Orthorhombic ZrTiPt2Si4 from first principles

ZrTiPt2Si4 was modelled from ZrPtSi2 (Cmcm) by making a 1 + 1 superlattice of Zr and Ti (001) planes (on the ordered crystal's own axes).

Structure relaxed by r2SCAN in our DFT code. Also run on that structure: LDA (VASP). Relaxed separately: the hybrid HSE06 (our DFT code) and the hybrid HSEsol (our DFT code).

Computing times, on virtual CPUs of a shared AMD EPYC server
Method | k-points | One run
r2SCAN (our DFT code) | 9×9×9 | 2 min on 1 CPU
r2SCAN (VASP) | 9×9×9 | not given
LDA (VASP) | 9×9×9 | not given
MS-PBEl (VASP) | 9×9×9 | not given
r2SCAN+SOC (our DFT code) | 9×9×9 | 3 min on 2 CPUs
HSE06 (our DFT code) | 9×9×9 | 67 s on 12 CPUs
HSEsol (our DFT code) | 9×9×9 | 61 s on 12 CPUs
One run is the wall time to compute the 8-atom cell from scratch, at fixed geometry with those k-points, plus any analysis of its bands, orbitals and charges, which differs between methods.

HSE06 tends to make a metal's bands too wide and its moments too large, so a GGA is often nearer to measurement. HSEsol tends to make a metal's bands too wide and its moments too large, so a GGA is often nearer to measurement. HSEsol is HSE06's screened hybrid on PBEsol in place of PBE. The density of states is a broadened average over interpolated bands, and can be 20% or more from the value at the Fermi level itself.

The crystal is orthorhombic (Amm2). Its primitive cell in POSCAR format:
ZrTiPt2Si4
1.0
-0.7519 3.6018 0
0 0 3.8606
9.1681 0.0344 0
Si Ti Zr Pt
4 1 1 2
Direct
0.4658 0.75 0.9316
0.5381 0.25 0.0761
0.7468 0.75 0.4936
0.2533 0.25 0.5067
0.0746 0.75 0.1492
0.9207 0.25 0.8413
0.3338 0.75 0.6676
0.667 0.25 0.3339

Property | Method and value
Formation energy (eV/atom) | r2SCAN gives −0.777, HSE06 gives −0.830
Volume per atom (Å³) | r2SCAN gives 15.95, HSE06 gives 15.78, HSEsol gives 15.50
Density of states within 0.4 eV of E_F (states/eV per atom) | r2SCAN gives 0.28, HSE06 gives 0.21, HSEsol gives 0.21, LDA gives 0.33

It has no band gap in r2SCAN, and the states at the Fermi level are mainly Ti d and Zr d. It has none in HSE06 or HSEsol either. The machine-learned potential SevenNet-0 has no result, as it relaxes the crystal to another structure.

At 0 K, PBEsol in our DFT code finds no imaginary vibration at the zone centre.